Relaxed structures: InGaAs2

In InGaAs2, every As atom was replaced by N, P or Sb. Each began in the structure of InGaAs2, and the atoms and the lattice relaxed within its symmetry.

InGaAs2 (R3m), relaxed in HISS:
{"group": "R3m", "cell": {"a": 4.137, "c": 40.699}, "sites": [["As", "3a", 0, 0, 0.0004], ["As", "3a", 0, 0, 0.2456], ["As", "3a", 0, 0, 0.5], ["As", "3a", 0, 0, 0.7547], ["Ga", "3a", 0, 0, 0.5601], ["Ga", "3a", 0, 0, 0.8146], ["In", "3a", 0, 0, 0.0645], ["In", "3a", 0, 0, 0.31]]}

InGaAs2 (R3m), relaxed in HSE06:
{"group": "R3m", "cell": {"a": 4.168, "c": 40.994}, "sites": [["As", "3a", 0, 0, 0.2453], ["As", "3a", 0, 0, 0.5], ["As", "3a", 0, 0, 0.7544], ["As", "3a", 0, 0, 0.9996], ["Ga", "3a", 0, 0, 0.1854], ["Ga", "3a", 0, 0, 0.4399], ["In", "3a", 0, 0, 0.69], ["In", "3a", 0, 0, 0.9355]]}

InGaN2 (R3m), relaxed in r2SCAN:
{"group": "R3m", "cell": {"a": 3.353, "c": 33.166}, "sites": [["Ga", "3a", 0, 0, 0.1848], ["Ga", "3a", 0, 0, 0.4414], ["In", "3a", 0, 0, 0.6911], ["In", "3a", 0, 0, 0.9344], ["N", "3a", 0, 0, 0.2426], ["N", "3a", 0, 0, 0.5], ["N", "3a", 0, 0, 0.7567], ["N", "3a", 0, 0, 0.999]]}

InGaN2 (R3m), relaxed in HISS:
{"group": "R3m", "cell": {"a": 3.325, "c": 32.836}, "sites": [["Ga", "3a", 0, 0, 0.5587], ["Ga", "3a", 0, 0, 0.815], ["In", "3a", 0, 0, 0.0656], ["In", "3a", 0, 0, 0.3091], ["N", "3a", 0, 0, 0.0009], ["N", "3a", 0, 0, 0.2437], ["N", "3a", 0, 0, 0.5], ["N", "3a", 0, 0, 0.7569]]}

InGaN2 (R3m), relaxed in HSE06:
{"group": "R3m", "cell": {"a": 3.35, "c": 33.076}, "sites": [["Ga", "3a", 0, 0, 0.5587], ["Ga", "3a", 0, 0, 0.8151], ["In", "3a", 0, 0, 0.0655], ["In", "3a", 0, 0, 0.3091], ["N", "3a", 0, 0, 0.0009], ["N", "3a", 0, 0, 0.2436], ["N", "3a", 0, 0, 0.5], ["N", "3a", 0, 0, 0.757]]}

InGaP2 (R3m), relaxed in HISS:
{"group": "R3m", "cell": {"a": 3.991, "c": 39.269}, "sites": [["Ga", "3a", 0, 0, 0.1852], ["Ga", "3a", 0, 0, 0.4401], ["In", "3a", 0, 0, 0.6902], ["In", "3a", 0, 0, 0.9353], ["P", "3a", 0, 0, 0.2449], ["P", "3a", 0, 0, 0.5], ["P", "3a", 0, 0, 0.7547], ["P", "3a", 0, 0, 0.9996]]}

InGaP2 (R3m), relaxed in HSE06:
{"group": "R3m", "cell": {"a": 4.018, "c": 39.52}, "sites": [["Ga", "3a", 0, 0, 0.56], ["Ga", "3a", 0, 0, 0.8148], ["In", "3a", 0, 0, 0.0647], ["In", "3a", 0, 0, 0.3098], ["P", "3a", 0, 0, 0.0004], ["P", "3a", 0, 0, 0.2453], ["P", "3a", 0, 0, 0.5], ["P", "3a", 0, 0, 0.7551]]}

InGaSb2 (R3m), relaxed in HISS:
{"group": "R3m", "cell": {"a": 4.454, "c": 43.773}, "sites": [["Ga", "3a", 0, 0, 0.1855], ["Ga", "3a", 0, 0, 0.4395], ["In", "3a", 0, 0, 0.6897], ["In", "3a", 0, 0, 0.9357], ["Sb", "3a", 0, 0, 0.2458], ["Sb", "3a", 0, 0, 0.5], ["Sb", "3a", 0, 0, 0.754], ["Sb", "3a", 0, 0, 0.9997]]}

InGaSb2 (R3m), relaxed in HSE06:
{"group": "R3m", "cell": {"a": 4.486, "c": 44.077}, "sites": [["Ga", "3a", 0, 0, 0.5605], ["Ga", "3a", 0, 0, 0.8145], ["In", "3a", 0, 0, 0.0643], ["In", "3a", 0, 0, 0.3103], ["Sb", "3a", 0, 0, 0.0003], ["Sb", "3a", 0, 0, 0.246], ["Sb", "3a", 0, 0, 0.5], ["Sb", "3a", 0, 0, 0.7542]]}

InGaP2 (R3m), held on the lattice of InGaAs2, relaxed in r2SCAN:
{"group": "R3m", "cell": {"a": 4.165, "c": 40.929}, "sites": [["Ga", "3a", 0, 0, 0.5597], ["Ga", "3a", 0, 0, 0.8144], ["In", "3a", 0, 0, 0.0649], ["In", "3a", 0, 0, 0.3103], ["P", "3a", 0, 0, 0.0004], ["P", "3a", 0, 0, 0.2454], ["P", "3a", 0, 0, 0.5], ["P", "3a", 0, 0, 0.7549]]}

InGaP2 (R3m), held on the lattice of InGaAs2, relaxed in PBEsol:
{"group": "R3m", "cell": {"a": 4.156, "c": 40.804}, "sites": [["Ga", "3a", 0, 0, 0.5598], ["Ga", "3a", 0, 0, 0.8144], ["In", "3a", 0, 0, 0.0648], ["In", "3a", 0, 0, 0.3103], ["P", "3a", 0, 0, 0.0004], ["P", "3a", 0, 0, 0.2455], ["P", "3a", 0, 0, 0.5], ["P", "3a", 0, 0, 0.7548]]}

InGaP2 (R3m), held on the lattice of InGaAs2, relaxed in HISS:
{"group": "R3m", "cell": {"a": 4.139, "c": 40.673}, "sites": [["Ga", "3a", 0, 0, 0.5598], ["Ga", "3a", 0, 0, 0.8143], ["In", "3a", 0, 0, 0.0649], ["In", "3a", 0, 0, 0.3104], ["P", "3a", 0, 0, 0.0004], ["P", "3a", 0, 0, 0.2456], ["P", "3a", 0, 0, 0.5], ["P", "3a", 0, 0, 0.7547]]}

InGaP2 (R3m), held on the lattice of InGaAs2, relaxed in HSE06:
{"group": "R3m", "cell": {"a": 4.17, "c": 40.962}, "sites": [["Ga", "3a", 0, 0, 0.1857], ["Ga", "3a", 0, 0, 0.4402], ["In", "3a", 0, 0, 0.6896], ["In", "3a", 0, 0, 0.9352], ["P", "3a", 0, 0, 0.2454], ["P", "3a", 0, 0, 0.5], ["P", "3a", 0, 0, 0.7544], ["P", "3a", 0, 0, 0.9996]]}
